Trigonal LaTiBiO6 from first principles

LaTiBiO6 was built from LaTiSbO6 (P312) by replacing Sb by Bi.

How was it computed?
PBE: plane-wave DFT (VASP), gave the structure
G0W0@PBE: many-body GW (VASP), at the PBE geometry
PBEsol+U: local-orbital DFT (SIESTA; U = 3 eV on Ti 3d), at the PBE geometry

Computing times, on virtual CPUs of a shared server
Method | k-points | One run
PBE (VASP) | 6×6×5 | not given
PBEsol+U (SIESTA) | 6×6×5 | 70 s on 4 CPUs
r2SCAN (VASP) | 6×6×5 | not given
HSE06 (VASP) | 3×3×3 | not given
G0W0@PBE (VASP) | 3×3×2 | not given
One run is the wall time to compute the 9-atom cell from scratch, at fixed geometry with those k-points, plus any analysis of its bands, orbitals and charges, which differs between methods.

The G0W0@PBE gap is rough, as its k-mesh is coarse. Spin-orbit coupling is left out of the properties listed below, though the crystal holds Bi. A static permittivity above about 25 can be sensitive to the pseudopotential for Ti. Programs then differ by 10 to 40%, and two that agree can share an error.

What does the calculation predict?
Property | Method and value
Band gap (eV) | PBE gives 1.64, G0W0@PBE gives 2.85, PBEsol+U gives 1.57
Formation energy (eV/atom) | PBE gives −2.343
Volume per atom (Å³) | PBE gives 14.68
Mean static permittivity | PBE gives 30.4
Harmonic-mean electron mass (m_e) | PBEsol+U gives 0.576

In PBE the gap is indirect; the valence edge is mainly O p; the conduction edge is mainly O p, Bi s and Ti d.

What is known of its stability?
At 0 K, PBE finds no imaginary vibration at the zone centre.

Where are the atoms?
The crystal is trigonal (P312). Its primitive cell in extended XYZ format, in Å:
9
Lattice="5.4092 0 0 -2.7046 4.6845 0 0 0 5.2153" pbc="T T T"
O 1.789 2.917 3.745
O 4.336 1.677 3.745
O 1.988 0.091 3.745
O 1.073 1.677 1.471
O 3.62 2.917 1.471
O 3.421 0.091 1.471
Ti 2.705 1.561 2.608
Bi 0 3.123 2.608
La 0 0 0

La has 6 O at 2.47 Å; Ti has 6 O at 1.99 Å; Bi has 6 O at 2.13 Å.